Relaxed structures: Au2BiScO4

Biaxial strain was applied to Au2BiScO4 in the (0001) plane. Positive strain is tensile. The atoms and the rest of the lattice relaxed, so that the only stress is the imposed one.

Au2BiScO4 (P-3m1), unstable to distortion according to a learned potential, relaxed in PBEsol (Quantum ESPRESSO):
{"group": "P-3m1", "cell": {"a": 3.405, "c": 12.408}, "sites": [["Au", "2d", "1/3", "2/3", 0.2657], ["Bi", "1a", 0, 0, 0], ["O", "2d", "1/3", "2/3", 0.1034], ["O", "2d", "1/3", "2/3", 0.4274], ["Sc", "1b", 0, 0, 0.5]]}

Au2BiScO4 (P-3m1), unstable to distortion according to a learned potential, relaxed in AM05 (SIESTA):
{"group": "P-3m1", "cell": {"a": 3.426, "c": 12.519}, "sites": [["Au", "2d", "1/3", "2/3", 0.2658], ["Bi", "1a", 0, 0, 0], ["O", "2d", "1/3", "2/3", 0.103], ["O", "2d", "1/3", "2/3", 0.4281], ["Sc", "1b", 0, 0, 0.5]]}

Au2BiScO4 (P-3m1), -1.5% biaxial strain in the (0001) plane, relaxed in r2SCAN (VASP) (doubtful):
{"group": "P-3m1", "cell": {"a": 3.389, "c": 12.601}, "sites": [["Au", "2d", "1/3", "2/3", 0.2645], ["Bi", "1a", 0, 0, 0], ["O", "2d", "1/3", "2/3", 0.1028], ["O", "2d", "1/3", "2/3", 0.4258], ["Sc", "1b", 0, 0, 0.5]]}

Au2BiScO4 (P-3m1), -1.5% biaxial strain in the (0001) plane, relaxed in PBEsol (Quantum ESPRESSO):
{"group": "P-3m1", "cell": {"a": 3.354, "c": 12.554}, "sites": [["Au", "2d", "1/3", "2/3", 0.2659], ["Bi", "1a", 0, 0, 0], ["O", "2d", "1/3", "2/3", 0.1054], ["O", "2d", "1/3", "2/3", 0.4262], ["Sc", "1b", 0, 0, 0.5]]}

Au2BiScO4 (P-3m1), -1.5% biaxial strain in the (0001) plane, relaxed in AM05 (SIESTA):
{"group": "P-3m1", "cell": {"a": 3.375, "c": 12.659}, "sites": [["Au", "2d", "1/3", "2/3", 0.266], ["Bi", "1a", 0, 0, 0], ["O", "2d", "1/3", "2/3", 0.1049], ["O", "2d", "1/3", "2/3", 0.427], ["Sc", "1b", 0, 0, 0.5]]}

Au2BiScO4 (P-3m1), -0.75% biaxial strain in the (0001) plane, relaxed in r2SCAN (VASP) (doubtful):
{"group": "P-3m1", "cell": {"a": 3.415, "c": 12.531}, "sites": [["Au", "2d", "1/3", "2/3", 0.2644], ["Bi", "1a", 0, 0, 0], ["O", "2d", "1/3", "2/3", 0.1019], ["O", "2d", "1/3", "2/3", 0.4263], ["Sc", "1b", 0, 0, 0.5]]}

Au2BiScO4 (P-3m1), -0.75% biaxial strain in the (0001) plane, relaxed in PBEsol (Quantum ESPRESSO):
{"group": "P-3m1", "cell": {"a": 3.38, "c": 12.48}, "sites": [["Au", "2d", "1/3", "2/3", 0.2658], ["Bi", "1a", 0, 0, 0], ["O", "2d", "1/3", "2/3", 0.1044], ["O", "2d", "1/3", "2/3", 0.4268], ["Sc", "1b", 0, 0, 0.5]]}

Au2BiScO4 (P-3m1), -0.75% biaxial strain in the (0001) plane, relaxed in AM05 (SIESTA):
{"group": "P-3m1", "cell": {"a": 3.4, "c": 12.59}, "sites": [["Au", "2d", "1/3", "2/3", 0.2659], ["Bi", "1a", 0, 0, 0], ["O", "2d", "1/3", "2/3", 0.104], ["O", "2d", "1/3", "2/3", 0.4275], ["Sc", "1b", 0, 0, 0.5]]}

Au2BiScO4 (P-3m1), +0.75% biaxial strain in the (0001) plane, relaxed in r2SCAN (VASP) (doubtful):
{"group": "P-3m1", "cell": {"a": 3.466, "c": 12.391}, "sites": [["Au", "2d", "1/3", "2/3", 0.2641], ["Bi", "1a", 0, 0, 0], ["O", "2d", "1/3", "2/3", 0.0999], ["O", "2d", "1/3", "2/3", 0.4274], ["Sc", "1b", 0, 0, 0.5]]}

Au2BiScO4 (P-3m1), +0.75% biaxial strain in the (0001) plane, relaxed in PBEsol (Quantum ESPRESSO):
{"group": "P-3m1", "cell": {"a": 3.431, "c": 12.337}, "sites": [["Au", "2d", "1/3", "2/3", 0.2656], ["Bi", "1a", 0, 0, 0], ["O", "2d", "1/3", "2/3", 0.1024], ["O", "2d", "1/3", "2/3", 0.428], ["Sc", "1b", 0, 0, 0.5]]}

Au2BiScO4 (P-3m1), +0.75% biaxial strain in the (0001) plane, relaxed in AM05 (SIESTA):
{"group": "P-3m1", "cell": {"a": 3.452, "c": 12.451}, "sites": [["Au", "2d", "1/3", "2/3", 0.2656], ["Bi", "1a", 0, 0, 0], ["O", "2d", "1/3", "2/3", 0.1021], ["O", "2d", "1/3", "2/3", 0.4286], ["Sc", "1b", 0, 0, 0.5]]}

Au2BiScO4 (P-3m1), +1.5% biaxial strain in the (0001) plane, relaxed in r2SCAN (VASP) (doubtful):
{"group": "P-3m1", "cell": {"a": 3.492, "c": 12.322}, "sites": [["Au", "2d", "1/3", "2/3", 0.2639], ["Bi", "1a", 0, 0, 0], ["O", "2d", "1/3", "2/3", 0.099], ["O", "2d", "1/3", "2/3", 0.4279], ["Sc", "1b", 0, 0, 0.5]]}

Au2BiScO4 (P-3m1), +1.5% biaxial strain in the (0001) plane, relaxed in PBEsol (Quantum ESPRESSO):
{"group": "P-3m1", "cell": {"a": 3.456, "c": 12.265}, "sites": [["Au", "2d", "1/3", "2/3", 0.2655], ["Bi", "1a", 0, 0, 0], ["O", "2d", "1/3", "2/3", 0.1014], ["O", "2d", "1/3", "2/3", 0.4285], ["Sc", "1b", 0, 0, 0.5]]}

Au2BiScO4 (P-3m1), +1.5% biaxial strain in the (0001) plane, relaxed in AM05 (SIESTA):
{"group": "P-3m1", "cell": {"a": 3.477, "c": 12.381}, "sites": [["Au", "2d", "1/3", "2/3", 0.2655], ["Bi", "1a", 0, 0, 0], ["O", "2d", "1/3", "2/3", 0.1011], ["O", "2d", "1/3", "2/3", 0.4292], ["Sc", "1b", 0, 0, 0.5]]}

Au2BiScO4 (P-3m1), +1.5% biaxial strain in the (0001) plane, other dimensions held, relaxed in r2SCAN (VASP) (doubtful):
{"group": "P-3m1", "cell": {"a": 3.492, "c": 12.46}, "sites": [["Au", "2d", "1/3", "2/3", 0.2639], ["Bi", "1a", 0, 0, 0], ["O", "2d", "1/3", "2/3", 0.0996], ["O", "2d", "1/3", "2/3", 0.4272], ["Sc", "1b", 0, 0, 0.5]]}

Au2BiScO4 (P-3m1), +1.5% biaxial strain in the (0001) plane, other dimensions held, relaxed in PBEsol (Quantum ESPRESSO):
{"group": "P-3m1", "cell": {"a": 3.456, "c": 12.408}, "sites": [["Au", "2d", "1/3", "2/3", 0.2654], ["Bi", "1a", 0, 0, 0], ["O", "2d", "1/3", "2/3", 0.1021], ["O", "2d", "1/3", "2/3", 0.4277], ["Sc", "1b", 0, 0, 0.5]]}

Au2BiScO4 (P-3m1), +1.5% biaxial strain in the (0001) plane, other dimensions held, relaxed in AM05 (SIESTA):
{"group": "P-3m1", "cell": {"a": 3.477, "c": 12.519}, "sites": [["Au", "2d", "1/3", "2/3", 0.2654], ["Bi", "1a", 0, 0, 0], ["O", "2d", "1/3", "2/3", 0.1018], ["O", "2d", "1/3", "2/3", 0.4285], ["Sc", "1b", 0, 0, 0.5]]}
